Crystal record: K4HfZrF12 (C2)

K4HfZrF12 was modelled from K2HfF6 (C2/c) by replacing 50% of the Hf by Zr in an ordered pattern.

PBEsol: plane-wave DFT (GPAW), gave the structure
HSE06: hybrid DFT (VASP), at the PBEsol geometry
SevenNet-l3i5: machine-learned potential, relaxed for itself
r2SCAN: meta-GGA DFT (VASP), at the PBEsol geometry

Computing times, on virtual CPUs of a shared server
Method | k-points | One run
PBEsol (GPAW) | 4×4×3 | 3.2 min on 4 CPUs
r2SCAN (VASP) | 4×4×3 | not given
HSE06 (VASP) | 2×2×2 | not given
SevenNet-l3i5 | n/a | 1 s on 1 CPU
One run is the wall time to compute the 18-atom cell from scratch, at fixed geometry with those k-points, plus any analysis of its bands, orbitals and charges, which differs between methods.

The crystal is monoclinic, C2 (No. 5), with a = 6.526 Å, b = 11.393 Å, c = 6.894 Å, β = 90.4°. Its sites are F 4c (0.463, 0.4009, 0.295), 4c (0.037, 0.0989, 0.203), 4c (0.191, 0.8077, 0.027), 4c (0.209, 0.4852, 0.536), 4c (0.208, 0.5148, 0.035), 4c (0.191, 0.1922, 0.527); K 4c (0.021, 0.3427, 0.253), 4c (0.479, 0.1574, 0.246); Zr 2b (0, 0.0470, 1/2); Hf 2a (0, 0.9531, 0). Hf has 8 F at 2.05 to 2.19 Å; Zr has 8 F at 2.04 to 2.20 Å.

At 0 K, SevenNet-l3i5 finds no imaginary vibration in a supercell of 72 atoms.

Property | Method and value
Band gap (eV) | PBEsol gives 5.95, HSE06 gives 8.21, r2SCAN gives 6.58
Formation energy (eV/atom) | PBEsol gives −3.431, SevenNet-l3i5 gives −3.463
Volume per atom (Å³) | PBEsol gives 14.24, SevenNet-l3i5 gives 15.12
Bulk modulus (GPa) | SevenNet-l3i5 gives 40

In PBEsol the gap is nearly direct; the valence edge is mainly F p; the conduction edge is mainly Zr d.